Relaxed structures: BaAlSi

Films of BaAlSi with (11-20) faces were cut to different thicknesses. Each has the bulk's composition, and bare surfaces. Indices refer to the conventional cell of the ordered crystal (P-6m2). The in-plane lattice was held at the bulk's, and all atoms relaxed.

The (11-20) surface of BaAlSi (P-6m2), 4.3 Å film, relaxed in r2SCAN (VASP):
6
Lattice="7.4508 0 0 0 5.2114 0 0 0 15.1428" pbc="T T F"
Ba 3.913 0 6.314
Al 1.087 2.606 6.428
Si 6.177 2.606 6.781
Si 2.451 2.606 8.362
Al 4.812 2.606 8.715
Ba 0.188 0 8.829

The (11-20) surface of BaAlSi (P-6m2), 4.3 Å film, relaxed in PBEsol (GPAW):
6
Lattice="7.4343 0 0 0 5.0817 0 0 0 15.1428" pbc="T T F"
Ba 3.897 0 6.355
Al 1.092 2.541 6.388
Si 6.162 2.541 6.804
Si 2.445 2.541 8.339
Ba 0.18 0 8.788
Al 4.809 2.541 8.754

The (11-20) surface of BaAlSi (P-6m2), 6.4 Å film, relaxed in r2SCAN (VASP):
9
Lattice="7.4508 0 0 0 5.2114 0 0 0 17.2856" pbc="T T F"
Ba 3.928 0 6.2
Si 6.121 2.606 6.461
Al 1.075 2.606 6.613
Ba 0.015 0 8.643
Si 2.512 2.606 8.643
Al 5.029 2.606 8.643
Al 1.075 2.606 10.672
Si 6.121 2.606 10.824
Ba 3.928 0 11.086

The (11-20) surface of BaAlSi (P-6m2), 6.4 Å film, relaxed in PBEsol (GPAW):
9
Lattice="7.4343 0 0 0 5.0817 0 0 0 17.2856" pbc="T T F"
Ba 3.901 0 6.263
Si 6.097 2.541 6.444
Al 1.079 2.541 6.616
Ba 0.019 0 8.643
Si 2.522 2.541 8.643
Al 5.042 2.541 8.643
Al 1.079 2.541 10.669
Si 6.097 2.541 10.842
Ba 3.901 0 11.022

The (11-20) surface of BaAlSi (P-6m2), 8.6 Å film, relaxed in r2SCAN (VASP):
12
Lattice="7.4508 0 0 0 5.2114 0 0 0 19.4284" pbc="T T F"
Ba 3.915 0 6.125
Al 1.147 2.606 6.453
Si 6.166 2.606 6.565
Ba 0.011 0 8.596
Si 2.451 2.606 8.588
Al 4.938 2.606 8.652
Ba 3.736 0 10.832
Al 1.213 2.606 10.776
Si 6.176 2.606 10.84
Si 2.441 2.606 12.863
Al 4.872 2.606 12.976
Ba 0.189 0 13.303

The (11-20) surface of BaAlSi (P-6m2), 8.6 Å film, relaxed in PBEsol (GPAW):
12
Lattice="7.4343 0 0 0 5.0817 0 0 0 19.4284" pbc="T T F"
Ba 3.888 0 6.198
Al 1.147 2.541 6.453
Si 6.141 2.541 6.563
Ba 0.015 0 8.611
Si 2.455 2.541 8.583
Al 4.94 2.541 8.667
Ba 3.732 0 10.817
Al 1.223 2.541 10.762
Si 6.172 2.541 10.845
Si 2.424 2.541 12.865
Al 4.864 2.541 12.975
Ba 0.171 0 13.231

The (11-20) surface of BaAlSi (P-6m2), 10.7 Å film, relaxed in r2SCAN (VASP):
15
Lattice="7.4508 0 0 0 5.2114 0 0 0 21.5712" pbc="T T F"
Ba 3.937 0 6.049
Al 1.159 2.606 6.454
Si 6.152 2.606 6.485
Ba 0.012 0 8.54
Si 2.459 2.606 8.613
Al 4.956 2.606 8.602
Ba 3.706 0 10.786
Al 1.212 2.606 10.786
Si 6.162 2.606 10.786
Ba 0.012 0 13.031
Si 2.459 2.606 12.959
Al 4.956 2.606 12.969
Al 1.159 2.606 15.118
Si 6.152 2.606 15.087
Ba 3.937 0 15.522

The (11-20) surface of BaAlSi (P-6m2), 10.7 Å film, relaxed in PBEsol (GPAW):
15
Lattice="7.4343 0 0 0 5.0817 0 0 0 21.5712" pbc="T T F"
Ba 3.901 0 6.139
Al 1.155 2.541 6.474
Si 6.13 2.541 6.482
Ba 0.011 0 8.575
Si 2.464 2.541 8.616
Al 4.955 2.541 8.612
Ba 3.707 0 10.786
Al 1.221 2.541 10.786
Si 6.161 2.541 10.786
Ba 0.011 0 12.996
Si 2.464 2.541 12.955
Al 4.955 2.541 12.959
Al 1.155 2.541 15.098
Si 6.13 2.541 15.089
Ba 3.901 0 15.432
